Relaxed structures: Cs2GeSe4

In Cs2GeSe4, one Cs atom in 12 (site 2 of 2) was replaced by Rb or Ba. All runs used one cell of 42 atoms, in which the atoms and the lattice relaxed.

Cs2GeSe4 (C2/m), relaxed in r2SCAN:
{"group": "C2/m", "cell": {"a": 15.493, "b": 7.744, "c": 10.261, "beta": 121.88}, "sites": [["Cs", "4i", 0.0904, 0, 0.3556], ["Cs", "4i", 0.1599, 0.5, 0.7881], ["Ge", "4i", 0.1574, 0.5, 0.2043], ["Se", "4i", 0.1257, 0.5, 0.398], ["Se", "4i", 0.1845, 0, 0.7668], ["Se", "8j", 0.0861, 0.2527, 0.0349]]}

Cs2GeSe4 (C2/m), relaxed in PBEsol:
{"group": "C2/m", "cell": {"a": 15.254, "b": 7.58, "c": 10.047, "beta": 121.5}, "sites": [["Cs", "4i", 0.0936, 0, 0.3608], ["Cs", "4i", 0.1578, 0.5, 0.786], ["Ge", "4i", 0.1571, 0.5, 0.2023], ["Se", "4i", 0.125, 0.5, 0.4011], ["Se", "4i", 0.1837, 0, 0.7742], ["Se", "8j", 0.0868, 0.2462, 0.0324]]}

Cs2GeSe4 (C2/m), relaxed in HSE06:
{"group": "C2/m", "cell": {"a": 15.604, "b": 7.797, "c": 10.389, "beta": 121.92}, "sites": [["Cs", "4i", 0.0941, 0, 0.3601], ["Cs", "4i", 0.1591, 0.5, 0.7919], ["Ge", "4i", 0.1558, 0.5, 0.204], ["Se", "4i", 0.1239, 0.5, 0.3949], ["Se", "4i", 0.1866, 0, 0.7651], ["Se", "8j", 0.0855, 0.255, 0.0369]]}

Rb substituting for Cs (site 2 of 2) in Cs2GeSe4 (C2/m), 1 in 12, relaxed in r2SCAN:
42
Lattice="-5.3695 -0.0002 8.7082 10.0696 0.0006 8.7072 7.7202 11.5894 -0.0004" pbc="T T T"
Se 1.143 1.93 0.304
Cs 4.114 7.714 1.854
Se 3.638 3.772 2.03
Cs -0.526 0 3.104
Se 7.525 7.736 3.474
Se 2.544 0.001 5.216
Se 2.556 7.726 5.244
Cs 2.871 3.851 5.609
Cs 10.591 7.74 5.608
Se -1.289 0.001 6.695
Se 6.451 3.883 6.694
Ge 1.01 0.001 6.909
Cs 5.944 0 6.855
Ge 8.744 3.867 6.94
Ge 1.025 7.723 6.941
Cs 5.965 7.737 6.862
Se 1.186 1.907 8.396
Se 8.921 1.945 8.406
Se 1.234 5.813 8.422
Se 8.953 5.775 8.423
Se 8.905 9.683 8.395
Se 3.474 1.918 9.007
Se 3.523 5.832 9.024
Se 11.242 5.759 9.025
Se 3.493 9.661 9.013
Se 11.194 9.673 9.005
Rb -1.189 0.001 10.45
Ge 3.651 0 10.479
Ge 11.414 3.834 10.492
Ge 3.695 7.756 10.493
Cs 6.463 3.877 10.562
Se 5.942 -0.001 10.744
Se 5.988 7.814 10.737
Cs 1.836 3.869 11.815
Cs 9.556 7.72 11.815
Se 2.085 0 12.146
Se 9.875 3.855 12.182
Se 4.906 3.864 13.952
Cs 5.183 0.001 14.309
Se 8.802 7.71 15.402
Cs 8.315 3.852 15.569
Se 11.271 9.644 17.116

Rb substituting for Cs (site 2 of 2) in Cs2GeSe4 (C2/m), 1 in 12, relaxed in PBEsol:
42
Lattice="-5.2475 0.0004 8.5295 9.967 0.0016 8.6063 7.6082 11.341 0.0395" pbc="T T T"
Se 1.152 1.843 0.284
Se 3.643 3.692 1.949
Cs 4.083 7.549 1.861
Cs -0.481 0 3.088
Se 7.406 7.566 3.478
Se 2.565 0 5.109
Se 2.571 7.56 5.139
Cs 2.838 3.768 5.482
Cs 10.446 7.575 5.521
Se -1.283 0.001 6.634
Se 6.34 3.802 6.675
Ge 1.028 0.001 6.808
Cs 5.874 0.002 6.751
Ge 1.039 7.558 6.843
Cs 5.893 7.573 6.756
Ge 8.645 3.784 6.88
Se 1.188 1.915 8.275
Se 8.81 1.854 8.326
Se 1.232 5.64 8.304
Se 8.839 5.702 8.343
Se 8.796 9.427 8.315
Se 3.493 1.928 8.846
Se 3.539 5.653 8.862
Se 11.145 5.691 8.9
Se 11.101 9.416 8.885
Se 3.511 9.499 8.852
Rb -1.1 0.001 10.293
Ge 3.658 0.001 10.297
Ge 11.305 3.758 10.349
Ge 3.698 7.585 10.311
Cs 6.442 3.793 10.428
Se 5.961 0.001 10.522
Se 6.004 7.649 10.518
Cs 1.886 3.786 11.663
Cs 9.494 7.557 11.701
Se 2.096 0.001 11.976
Se 9.765 3.777 12.046
Se 4.93 3.783 13.706
Cs 5.163 0.002 14.042
Se 8.7 7.543 15.244
Cs 8.252 3.771 15.323
Se 11.17 9.489 16.895

Rb substituting for Cs (site 2 of 2) in Cs2GeSe4 (C2/m), 1 in 12, relaxed in HSE06:
42
Lattice="-5.4286 -0.0003 8.84 10.119 -0.0018 8.801 7.7727 11.6669 -0.0206" pbc="T T T"
Se 1.127 1.96 0.321
Cs 4.171 7.769 1.829
Se 3.615 3.797 2.063
Cs -0.486 0 3.192
Se 7.556 7.788 3.467
Se 2.559 0.001 5.329
Se 2.571 7.778 5.338
Cs 2.839 3.873 5.634
Cs 10.612 7.793 5.614
Se -1.274 0 6.777
Se 6.52 3.913 6.751
Ge 1.02 0 7.017
Cs 5.935 -0.001 6.973
Ge 8.81 3.894 7.014
Ge 1.036 7.773 7.033
Cs 5.954 7.79 6.976
Se 1.194 1.905 8.495
Se 8.979 1.976 8.475
Se 9.015 5.795 8.495
Se 1.24 5.869 8.511
Se 8.965 9.76 8.472
Se 3.457 1.911 9.145
Se 11.28 5.776 9.139
Se 3.473 9.708 9.143
Se 11.229 9.753 9.122
Se 3.505 5.89 9.156
Rb 6.606 11.665 10.525
Ge 3.628 -0.002 10.612
Cs 6.516 3.898 10.649
Ge 11.444 3.855 10.601
Ge 3.67 7.809 10.62
Se 5.961 7.862 10.882
Se 13.689 11.664 10.873
Cs 1.852 3.896 12.013
Cs 9.626 7.768 11.994
Se 9.901 3.874 12.288
Se 9.831 11.664 12.256
Se 4.916 3.89 14.159
Cs 5.148 -0.001 14.45
Se 8.865 7.757 15.573
Cs 8.3 3.874 15.798
Se 11.325 9.687 17.298

Ba substituting for Cs (site 2 of 2) in Cs2GeSe4 (C2/m), 1 in 12, relaxed in r2SCAN:
42
Lattice="-5.2323 0.0007 8.6197 10.067 0.0371 8.7731 7.677 11.594 0.0937" pbc="T T T"
Se 1.136 1.886 0.291
Cs 4.103 7.707 1.916
Se 3.676 3.526 1.978
Cs -0.563 0.019 3.163
Se 7.501 7.794 3.571
Se 10.339 11.606 4.982
Se 2.637 7.729 5.25
Cs 2.924 3.781 5.594
Cs 10.58 7.832 5.681
Se 6.467 3.942 6.797
Se -1.229 0.015 6.853
Cs 5.886 0.028 6.862
Cs 6.027 7.802 6.884
Ge 8.862 11.584 6.944
Ge 8.76 3.871 7.035
Ge 1.117 7.713 6.96
Se 1.215 1.982 8.441
Se 8.901 1.923 8.476
Se 1.398 5.823 8.458
Se 9.008 5.777 8.514
Se 8.902 9.6 8.576
Se 3.509 1.989 9.042
Se 3.52 9.741 8.978
Se 11.3 5.762 9.106
Se 3.687 5.907 9.055
Se 11.201 9.672 9.147
Ba -0.967 0.019 10.299
Ge 3.661 0.037 10.446
Ge 3.789 7.876 10.484
Ge 11.436 3.804 10.553
Cs 6.516 3.885 10.609
Se 6.094 8.135 10.68
Se 5.94 0.036 10.803
Cs 1.967 3.962 11.832
Cs 9.624 7.692 11.913
Se 1.97 0.037 12.033
Se 9.915 3.876 12.26
Se 5.043 3.863 13.941
Cs 12.928 11.615 14.399
Se 8.892 7.67 15.495
Cs 8.431 3.856 15.567
Se 11.289 9.706 17.159

Ba substituting for Cs (site 2 of 2) in Cs2GeSe4 (C2/m), 1 in 12, relaxed in PBEsol:
42
Lattice="-5.1091 0.0043 8.4512 9.9412 0.0442 8.6692 7.5554 11.3369 0.1327" pbc="T T T"
Se 1.183 1.812 0.267
Se 3.702 3.424 1.895
Cs 4.082 7.548 1.939
Cs -0.516 0.022 3.114
Se 7.383 7.618 3.578
Se 10.213 11.337 4.996
Se 2.644 7.553 5.162
Cs 2.894 3.723 5.468
Cs 10.427 7.623 5.589
Se -1.248 0.025 6.78
Cs 5.823 0.041 6.773
Se 6.343 3.864 6.81
Cs 5.932 7.609 6.774
Ge 1.136 7.542 6.897
Ge 8.709 11.328 6.872
Ge 8.653 3.785 7.004
Se 1.179 1.952 8.275
Se 8.798 1.811 8.408
Se 1.391 5.624 8.365
Se 8.753 9.377 8.436
Se 8.875 5.718 8.453
Se 3.565 9.573 8.822
Se 3.486 2.024 8.86
Se 3.7 5.691 8.901
Se 11.186 5.746 8.987
Se 11.066 9.409 8.999
Ba -0.946 0.021 10.134
Ge 3.628 0.05 10.238
Ge 3.798 7.683 10.306
Ge 11.318 3.76 10.407
Cs 6.494 3.793 10.494
Se 6.122 7.965 10.466
Se 13.48 11.373 10.7
Cs 2.008 3.88 11.71
Se 1.924 0.044 11.828
Cs 9.541 7.539 11.821
Se 9.794 3.807 12.131
Se 5.047 3.785 13.716
Cs 12.732 11.364 14.157
Cs 8.333 3.816 15.322
Se 8.767 7.532 15.373
Se 11.183 9.564 16.958

Ba substituting for Cs (site 2 of 2) in Cs2GeSe4 (C2/m), 1 in 12, relaxed in HSE06:
42
Lattice="-5.2644 0.0036 8.6976 10.1286 0.0332 8.8523 7.7186 11.6799 0.0952" pbc="T T T"
Se 1.098 1.897 0.289
Cs 4.147 7.795 1.903
Se 3.653 3.494 1.995
Cs -0.516 0.017 3.244
Se 7.531 7.863 3.579
Se 2.678 0.012 4.969
Se 2.66 7.783 5.304
Cs 2.909 3.78 5.604
Cs 10.612 7.919 5.692
Se 6.542 4.008 6.841
Se -1.203 0.015 6.941
Cs 5.88 0.027 6.93
Ge 1.141 7.761 7.013
Cs 6.037 7.885 6.959
Ge 8.929 11.673 7.039
Ge 8.831 3.914 7.087
Se 1.239 1.986 8.541
Se 8.953 1.962 8.512
Se 1.442 5.893 8.527
Se 9.102 5.798 8.585
Se 8.967 9.691 8.673
Se 3.497 9.813 9.058
Se 3.514 1.982 9.155
Se 11.372 5.752 9.209
Se 3.709 5.997 9.154
Se 11.247 9.76 9.261
Ba -0.917 0.02 10.367
Ge 3.665 0.035 10.556
Ge 11.482 3.794 10.639
Ge 3.787 7.965 10.57
Cs 6.576 3.884 10.672
Se 6.084 8.251 10.778
Se 5.94 0.034 10.926
Cs 1.997 4.004 11.961
Cs 9.699 7.731 12.042
Se 1.969 0.035 12.133
Se 9.96 3.881 12.344
Se 5.083 3.905 14.072
Cs 12.992 11.703 14.515
Se 8.981 7.687 15.619
Cs 8.459 3.854 15.723
Se 11.356 9.753 17.278
